Relaxed structures: Rb2NbBr6

In Rb2NbBr6, every Br atom was replaced by Cl or I. Each began in the structure of Rb2NbBr6, and the atoms and the lattice relaxed within its symmetry.

Rb2NbBr6 (Fm-3m), relaxed in r2SCAN (VASP):
{"group": "Fm-3m", "cell": {"a": 10.605}, "sites": [["Br", "24e", 0, 0, 0.2428], ["Nb", "4a", 0, 0, 0], ["Rb", "8c", 0.25, 0.25, 0.25]]}

Rb2NbBr6 (Fm-3m), relaxed in PBEsol (VASP):
{"group": "Fm-3m", "cell": {"a": 10.436}, "sites": [["Br", "24e", 0, 0, 0.245], ["Nb", "4a", 0, 0, 0], ["Rb", "8c", 0.25, 0.25, 0.25]]}

Rb2NbBr6 (Fm-3m), relaxed in BEEF-vdW (VASP):
{"group": "Fm-3m", "cell": {"a": 10.924}, "sites": [["Br", "24e", 0, 0, 0.2382], ["Nb", "4a", 0, 0, 0], ["Rb", "8c", 0.25, 0.25, 0.25]]}

Rb2NbBr6 (Fm-3m), relaxed in rSCAN (GPAW):
{"group": "Fm-3m", "cell": {"a": 10.589}, "sites": [["Br", "24e", 0, 0, 0.243], ["Nb", "4a", 0, 0, 0], ["Rb", "8c", 0.25, 0.25, 0.25]]}

Rb2NbBr6 (Fm-3m), relaxed in AM05 (SIESTA):
{"group": "Fm-3m", "cell": {"a": 10.652}, "sites": [["Br", "24e", 0, 0, 0.2407], ["Nb", "4a", 0, 0, 0], ["Rb", "8c", 0.25, 0.25, 0.25]]}

Rb2NbCl6 (Fm-3m), relaxed in r2SCAN (VASP):
{"group": "Fm-3m", "cell": {"a": 10.042}, "sites": [["Cl", "24e", 0, 0, 0.2406], ["Nb", "4a", 0, 0, 0], ["Rb", "8c", 0.25, 0.25, 0.25]]}

Rb2NbCl6 (Fm-3m), relaxed in BEEF-vdW (VASP):
{"group": "Fm-3m", "cell": {"a": 10.35}, "sites": [["Cl", "24e", 0, 0, 0.2355], ["Nb", "4a", 0, 0, 0], ["Rb", "8c", 0.25, 0.25, 0.25]]}

Rb2NbCl6 (Fm-3m), relaxed in rSCAN (GPAW):
{"group": "Fm-3m", "cell": {"a": 9.988}, "sites": [["Cl", "24e", 0, 0, 0.2413], ["Nb", "4a", 0, 0, 0], ["Rb", "8c", 0.25, 0.25, 0.25]]}

Rb2NbCl6 (Fm-3m), relaxed in AM05 (SIESTA):
{"group": "Fm-3m", "cell": {"a": 10.143}, "sites": [["Cl", "24e", 0, 0, 0.2374], ["Nb", "4a", 0, 0, 0], ["Rb", "8c", 0.25, 0.25, 0.25]]}

Rb2NbI6 (Fm-3m), unstable to distortion according to a learned potential, relaxed in PBEsol (VASP):
{"group": "Fm-3m", "cell": {"a": 11.232}, "sites": [["I", "24e", 0, 0, 0.247], ["Nb", "4a", 0, 0, 0], ["Rb", "8c", 0.25, 0.25, 0.25]]}

Rb2NbI6 (Fm-3m), unstable to distortion according to a learned potential, relaxed in BEEF-vdW (VASP):
{"group": "Fm-3m", "cell": {"a": 11.728}, "sites": [["I", "24e", 0, 0, 0.2411], ["Nb", "4a", 0, 0, 0], ["Rb", "8c", 0.25, 0.25, 0.25]]}

Rb2NbI6 (Fm-3m), unstable to distortion according to a learned potential, relaxed in rSCAN (GPAW):
{"group": "Fm-3m", "cell": {"a": 11.498}, "sites": [["I", "24e", 0, 0, 0.2439], ["Nb", "4a", 0, 0, 0], ["Rb", "8c", 0.25, 0.25, 0.25]]}

Rb2NbI6 (Fm-3m), unstable to distortion according to a learned potential, relaxed in AM05 (SIESTA):
{"group": "Fm-3m", "cell": {"a": 11.465}, "sites": [["I", "24e", 0, 0, 0.2433], ["Nb", "4a", 0, 0, 0], ["Rb", "8c", 0.25, 0.25, 0.25]]}

Rb2NbCl6 (Fm-3m), held on the lattice of Rb2NbBr6, relaxed in r2SCAN (VASP):
{"group": "Fm-3m", "cell": {"a": 10.606}, "sites": [["Cl", "24e", 0, 0, 0.2289], ["Nb", "4a", 0, 0, 0], ["Rb", "8c", 0.25, 0.25, 0.25]]}

Rb2NbCl6 (Fm-3m), held on the lattice of Rb2NbBr6, relaxed in PBEsol (VASP):
{"group": "Fm-3m", "cell": {"a": 10.436}, "sites": [["Cl", "24e", 0, 0, 0.2308], ["Nb", "4a", 0, 0, 0], ["Rb", "8c", 0.25, 0.25, 0.25]]}

Rb2NbCl6 (Fm-3m), held on the lattice of Rb2NbBr6, relaxed in BEEF-vdW (VASP):
{"group": "Fm-3m", "cell": {"a": 10.926}, "sites": [["Cl", "24e", 0, 0, 0.2243], ["Nb", "4a", 0, 0, 0], ["Rb", "8c", 0.25, 0.25, 0.25]]}

Rb2NbCl6 (Fm-3m), held on the lattice of Rb2NbBr6, relaxed in rSCAN (GPAW):
{"group": "Fm-3m", "cell": {"a": 10.589}, "sites": [["Cl", "24e", 0, 0, 0.2288], ["Nb", "4a", 0, 0, 0], ["Rb", "8c", 0.25, 0.25, 0.25]]}

Rb2NbCl6 (Fm-3m), held on the lattice of Rb2NbBr6, relaxed in AM05 (SIESTA):
{"group": "Fm-3m", "cell": {"a": 10.656}, "sites": [["Cl", "24e", 0, 0, 0.2268], ["Nb", "4a", 0, 0, 0], ["Rb", "8c", 0.25, 0.25, 0.25]]}
